Relaxed structures: Ga2O3

In Ga2O3, one Ga atom in 16 was replaced by Si, Zn or In. All runs used one cell of 40 atoms, in which the atoms and the lattice relaxed.

Si substituting for Ga in Ga2O3 (R-3c), 1 in 16, relaxed in PBE (Quantum ESPRESSO):
{"group": "R3", "cell": {"a": 10.125, "c": 13.653}, "sites": [["Ga", "3a", 0, 0, 0.3634], ["Ga", "3a", 0, 0, 0.6435], ["Ga", "3a", 0, 0, 0.8548], ["Ga", "9b", 0.1646, 0.8308, 0.1881], ["Ga", "9b", 0.166, 0.3355, 0.4775], ["Ga", "9b", 0.1662, 0.3386, 0.9733], ["Ga", "9b", 0.1695, 0.8304, 0.6903], ["O", "9b", 0.0025, 0.8482, 0.7497], ["O", "9b", 0.0027, 0.1441, 0.2454], ["O", "9b", 0.008, 0.8485, 0.092], ["O", "9b", 0.0141, 0.1822, 0.5817], ["O", "9b", 0.0173, 0.6806, 0.5855], ["O", "9b", 0.0191, 0.3354, 0.08], ["O", "9b", 0.1629, 0.6829, 0.0824], ["O", "9b", 0.165, 0.4851, 0.5825], ["Si", "3a", 0, 0, 0.1531]]}

Zn substituting for Ga in Ga2O3 (R-3c), 1 in 16, spin-polarized, relaxed in PBE (Quantum ESPRESSO):
{"group": "R3", "cell": {"a": 10.14, "c": 13.648}, "sites": [["Ga", "3a", 0, 0, 0.3531], ["Ga", "3a", 0, 0, 0.6439], ["Ga", "3a", 0, 0, 0.8559], ["Ga", "9b", 0.0005, 0.5009, 0.1442], ["Ga", "9b", 0.0008, 0.4998, 0.8556], ["Ga", "9b", 0.0015, 0.5005, 0.3559], ["Ga", "9b", 0.0018, 0.5023, 0.6442], ["O", "9b", 0.0006, 0.3479, 0.7512], ["O", "9b", 0.0012, 0.6522, 0.249], ["O", "9b", 0.0151, 0.1818, 0.5836], ["O", "9b", 0.0168, 0.8276, 0.0818], ["O", "9b", 0.1513, 0.1506, 0.75], ["O", "9b", 0.1548, 0.0002, 0.2527], ["O", "9b", 0.1675, 0.681, 0.0833], ["O", "9b", 0.1675, 0.4851, 0.5839], ["Zn", "3a", 0, 0, 0.1408]]}

In substituting for Ga in Ga2O3 (R-3c), 1 in 16, relaxed in PBE (Quantum ESPRESSO):
{"group": "R3", "cell": {"a": 10.189, "c": 13.7}, "sites": [["Ga", "3a", 0, 0, 0.3575], ["Ga", "3a", 0, 0, 0.6454], ["Ga", "3a", 0, 0, 0.8563], ["Ga", "9b", 0.0043, 0.5016, 0.3544], ["Ga", "9b", 0.1654, 0.8318, 0.977], ["Ga", "9b", 0.1663, 0.8325, 0.4767], ["Ga", "9b", 0.1683, 0.3383, 0.1894], ["In", "3a", 0, 0, 0.1392], ["O", "9b", 0.0015, 0.3485, 0.7519], ["O", "9b", 0.0017, 0.6526, 0.2482], ["O", "9b", 0.0027, 0.1578, 0.2536], ["O", "9b", 0.0165, 0.8204, 0.0796], ["O", "9b", 0.0166, 0.1814, 0.5843], ["O", "9b", 0.1509, 0.1497, 0.7501], ["O", "9b", 0.1675, 0.4854, 0.5845], ["O", "9b", 0.1684, 0.6804, 0.0842]]}
